Relaxed structures: SnSSe

In a sheet of SnSSe, every Sn atom was replaced by Ge or Hf. Each began in the structure of SnSSe, and the atoms and the in-plane lattice relaxed within its symmetry.

A sheet of SnSSe, relaxed in LDA (GPAW):
6
Lattice="6.3774 0 0 0 3.6911 0 0 0 16.2461" pbc="T T F"
Se 2.114 0 6.524
S 5.297 1.846 6.678
Sn 6.344 0 8.119
Sn 3.197 1.846 8.128
S 4.244 0 9.568
Se 1.05 1.846 9.722

A sheet of GeSSe, held on the lattice of SnSSe, relaxed in LDA (GPAW):
6
Lattice="6.3777 0 0 0 3.6911 0 0 0 16.2461" pbc="T T F"
Se 2.117 0 6.679
S 5.287 1.846 6.823
Ge 6.322 0 8.138
Ge 3.22 1.846 8.108
S 4.255 0 9.423
Se 1.047 1.846 9.567
